Relaxed structures: Mg2ZrCu

In Mg2ZrCu, every Zr atom was replaced by Sc, Ti or Ta. Each began in the structure of Mg2ZrCu, and the atoms and the lattice relaxed within its symmetry.

Mg2ZrCu (I4/mmm), relaxed in BLYP (VASP):
{"group": "I4/mmm", "cell": {"a": 4.519, "c": 15.616}, "sites": [["Cu", "4d", 0, 0.5, 0.25], ["Mg", "4c", 0, 0.5, 0], ["Mg", "4e", 0, 0, 0.1442], ["Zr", "4e", 0, 0, 0.3519]]}

Mg2ZrCu (I4/mmm), relaxed in r2SCAN+SOC (our DFT code):
{"group": "I4/mmm", "cell": {"a": 4.455, "c": 15.428}, "sites": [["Cu", "4d", 0, 0.5, 0.25], ["Mg", "4c", 0, 0.5, 0], ["Mg", "4e", 0, 0, 0.1438], ["Zr", "4e", 0, 0, 0.3493]]}

Mg2ZrCu (I4/mmm), relaxed in HSE06 (our DFT code):
{"group": "I4/mmm", "cell": {"a": 4.459, "c": 15.484}, "sites": [["Cu", "4d", 0, 0.5, 0.25], ["Mg", "4c", 0, 0.5, 0], ["Mg", "4e", 0, 0, 0.1448], ["Zr", "4e", 0, 0, 0.3505]]}

Mg2ScCu (I4/mmm), relaxed in BLYP (VASP):
{"group": "I4/mmm", "cell": {"a": 4.556, "c": 15.672}, "sites": [["Cu", "4d", 0, 0.5, 0.25], ["Mg", "4c", 0, 0.5, 0], ["Mg", "4e", 0, 0, 0.1473], ["Sc", "4e", 0, 0, 0.3505]]}

Mg2ScCu (I4/mmm), relaxed in r2SCAN+SOC (our DFT code):
{"group": "I4/mmm", "cell": {"a": 4.48, "c": 15.564}, "sites": [["Cu", "4d", 0, 0.5, 0.25], ["Mg", "4c", 0, 0.5, 0], ["Mg", "4e", 0, 0, 0.147], ["Sc", "4e", 0, 0, 0.3487]]}

Mg2ScCu (I4/mmm), relaxed in HSE06 (our DFT code):
{"group": "I4/mmm", "cell": {"a": 4.513, "c": 15.596}, "sites": [["Cu", "4d", 0, 0.5, 0.25], ["Mg", "4c", 0, 0.5, 0], ["Mg", "4e", 0, 0, 0.1476], ["Sc", "4e", 0, 0, 0.3499]]}

Mg2TiCu (I4/mmm), relaxed in PBEsol (our DFT code):
{"group": "I4/mmm", "cell": {"a": 4.286, "c": 15.001}, "sites": [["Cu", "4d", 0, 0.5, 0.25], ["Mg", "4c", 0, 0.5, 0], ["Mg", "4e", 0, 0, 0.1446], ["Ti", "4e", 0, 0, 0.3485]]}

Mg2TiCu (I4/mmm), relaxed in BLYP (VASP):
{"group": "I4/mmm", "cell": {"a": 4.385, "c": 15.194}, "sites": [["Cu", "4d", 0, 0.5, 0.25], ["Mg", "4c", 0, 0.5, 0], ["Mg", "4e", 0, 0, 0.1446], ["Ti", "4e", 0, 0, 0.3506]]}

Mg2TiCu (I4/mmm), relaxed in r2SCAN+SOC (our DFT code):
{"group": "I4/mmm", "cell": {"a": 4.315, "c": 15.025}, "sites": [["Cu", "4d", 0, 0.5, 0.25], ["Mg", "4c", 0, 0.5, 0], ["Mg", "4e", 0, 0, 0.1444], ["Ti", "4e", 0, 0, 0.348]]}

Mg2TiCu (I4/mmm), relaxed in HSE06 (our DFT code):
{"group": "I4/mmm", "cell": {"a": 4.336, "c": 14.969}, "sites": [["Cu", "4d", 0, 0.5, 0.25], ["Mg", "4c", 0, 0.5, 0], ["Mg", "4e", 0, 0, 0.1447], ["Ti", "4e", 0, 0, 0.3487]]}

Mg2TaCu (I4/mmm), relaxed in PBEsol (our DFT code):
{"group": "I4/mmm", "cell": {"a": 4.279, "c": 14.8}, "sites": [["Cu", "4d", 0, 0.5, 0.25], ["Mg", "4c", 0, 0.5, 0], ["Mg", "4e", 0, 0, 0.1433], ["Ta", "4e", 0, 0, 0.3558]]}

Mg2TaCu (I4/mmm), relaxed in BLYP (VASP):
{"group": "I4/mmm", "cell": {"a": 4.369, "c": 15.076}, "sites": [["Cu", "4d", 0, 0.5, 0.25], ["Mg", "4c", 0, 0.5, 0], ["Mg", "4e", 0, 0, 0.1436], ["Ta", "4e", 0, 0, 0.3591]]}

Mg2TaCu (I4/mmm), relaxed in r2SCAN+SOC (our DFT code):
{"group": "I4/mmm", "cell": {"a": 4.301, "c": 14.843}, "sites": [["Cu", "4d", 0, 0.5, 0.25], ["Mg", "4c", 0, 0.5, 0], ["Mg", "4e", 0, 0, 0.1429], ["Ta", "4e", 0, 0, 0.3555]]}

Mg2TaCu (I4/mmm), relaxed in r2SCAN-L (VASP):
{"group": "I4/mmm", "cell": {"a": 4.291, "c": 14.816}, "sites": [["Cu", "4d", 0, 0.5, 0.25], ["Mg", "4c", 0, 0.5, 0], ["Mg", "4e", 0, 0, 0.1425], ["Ta", "4e", 0, 0, 0.358]]}

Mg2TaCu (I4/mmm), relaxed in HSE06 (our DFT code):
{"group": "I4/mmm", "cell": {"a": 4.326, "c": 14.728}, "sites": [["Cu", "4d", 0, 0.5, 0.25], ["Mg", "4c", 0, 0.5, 0], ["Mg", "4e", 0, 0, 0.1433], ["Ta", "4e", 0, 0, 0.3575]]}

Mg2TiCu (I4/mmm), held on the lattice of Mg2ZrCu, relaxed in r2SCAN (our DFT code):
{"group": "I4/mmm", "cell": {"a": 4.455, "c": 15.432}, "sites": [["Cu", "4d", 0, 0.5, 0.25], ["Mg", "4c", 0, 0.5, 0], ["Mg", "4e", 0, 0, 0.146], ["Ti", "4e", 0, 0, 0.3441]]}

Mg2TiCu (I4/mmm), held on the lattice of Mg2ZrCu, relaxed in PBEsol (our DFT code):
{"group": "I4/mmm", "cell": {"a": 4.421, "c": 15.359}, "sites": [["Cu", "4d", 0, 0.5, 0.25], ["Mg", "4c", 0, 0.5, 0], ["Mg", "4e", 0, 0, 0.1463], ["Ti", "4e", 0, 0, 0.3447]]}

Mg2TiCu (I4/mmm), held on the lattice of Mg2ZrCu, relaxed in BLYP (VASP):
{"group": "I4/mmm", "cell": {"a": 4.519, "c": 15.616}, "sites": [["Cu", "4d", 0, 0.5, 0.25], ["Mg", "4c", 0, 0.5, 0], ["Mg", "4e", 0, 0, 0.1465], ["Ti", "4e", 0, 0, 0.3468]]}

Mg2TiCu (I4/mmm), held on the lattice of Mg2ZrCu, relaxed in r2SCAN+SOC (our DFT code):
{"group": "I4/mmm", "cell": {"a": 4.455, "c": 15.428}, "sites": [["Cu", "4d", 0, 0.5, 0.25], ["Mg", "4c", 0, 0.5, 0], ["Mg", "4e", 0, 0, 0.146], ["Ti", "4e", 0, 0, 0.3441]]}

Mg2TiCu (I4/mmm), held on the lattice of Mg2ZrCu, relaxed in HSE06 (our DFT code):
{"group": "I4/mmm", "cell": {"a": 4.46, "c": 15.484}, "sites": [["Cu", "4d", 0, 0.5, 0.25], ["Mg", "4c", 0, 0.5, 0], ["Mg", "4e", 0, 0, 0.1465], ["Ti", "4e", 0, 0, 0.345]]}
